Hexagonal Li4Eu3TmSn4 from first principles

The starting structure is that of LiTmSn (P63mc), with the Tm on one of its sites replaced by Eu.

Method
VASP relaxed the atoms and the lattice in PBE+U, with PBE PAW potentials (Li_sv, Sn_d, Eu, Tm_3), a 520 eV cutoff, Gaussian smearing of 0.1 eV, U = 6 eV on Eu f and 3×3×4 k-points along the computed cell's own vectors. The spins are collinear and spin–orbit coupling is left out, so no moment has an orbital part. An atom's moment is the part within a sphere round it, so the atoms' moments needn't add up to the cell's. In a test, a search of spin orders like the one below ended with antiparallel spins for three in four known antiferromagnets, and with parallel ones for seven in eight ferromagnets.

Computing times, on virtual CPUs of a shared Intel Xeon server
Method | k-points | Work | Runs | Total CPU time
PBE+U (VASP) | 3×3×4 | 1 cell of 24 atoms, relaxed | 7 | 56 h
A total includes any relaxation, mostly from another method's geometry, and further runs for band edges, spin states, other properties or references, whose cells and meshes can differ.

The 4f electrons of Tm are frozen in the core, as in Tm³⁺, so no computed moment includes theirs. By Hund's rules the free ion has 7 μB, from spin and orbit together, and a crystal's field can lower that. The PBE+U formation energy is against the pure elements, each relaxed by the same method, and has no fitted corrections. In a test on known compounds, such values lay typically 0.05 eV per atom from measured enthalpies, and over 0.18 in one case of ten. It doesn't show whether the crystal is stable against other compounds.

Structure
The crystal is hexagonal (P63mc). Its 24-atom cell in fractional coordinates:
a, b, c = 9.738, 9.738, 7.684 Å; α, β, γ = 90°, 90°, 120°
Li 0.6669 0.8334 0.2008
Li 0.1666 0.3331 0.2008
Li 0.6667 0.3333 0.336
Li 0.3333 0.6667 0.836
Li 0.8334 0.1666 0.7008
Li 0.3331 0.1666 0.7008
Li 0.8334 0.6669 0.7008
Li 0.1666 0.8334 0.2008
Sn 0.8425 0.6849 0.2862
Sn 0.3333 0.6667 0.2061
Sn 0.6667 0.3333 0.7061
Sn 0.1575 0.3151 0.7862
Sn 0.3151 0.1575 0.2862
Sn 0.1575 0.8425 0.7862
Sn 0.6849 0.8425 0.7862
Sn 0.8425 0.1575 0.2862
Eu 0.4811 0.9622 0.5056
Eu 0.5189 0.4811 0.0056
Eu 0.9622 0.4811 0.0056
Eu 0.0378 0.5189 0.5056
Eu 0.4811 0.5189 0.5056
Eu 0.5189 0.0378 0.0056
Tm 0 0 0.5089
Tm 0 0 0.0089

Spin moments in μB, without the 4f electrons of Tm, in the same order of atoms:
PBE+U: 0.00 0.00 0.00 0.00 0.00 0.00 0.00 0.00 0.01 −0.01 −0.01 0.01 −0.02 0.01 −0.02 0.01 6.74 6.74 −6.75 −6.75 6.74 6.74 −0.01 −0.01

Results
Net spin moment of the 24-atom cell, without the 4f electrons of Tm: PBE+U gives 14.15 μB
Formation energy: PBE+U gives −0.537 eV/atom
Volume: PBE+U gives 26.29 Å³ per atom

In PBE+U the state given has antiparallel spins that don't cancel, and no gap or one of under 0.1 eV. Its spins started with sizes of 7 μB on Eu. The crystal was first relaxed from a start with parallel spins, and two other patterns of signs were then tried at that geometry. The lower lay 5 meV per atom of Eu below the first state, so it was relaxed in its turn and is the one given. The first had parallel spins, with a net moment of 42.49 μB for this cell. So small a difference leaves the true order open. The relaxation kept the symmetry of the atoms and their starting spins. Any distortions of under 0.02 Å were then averaged out.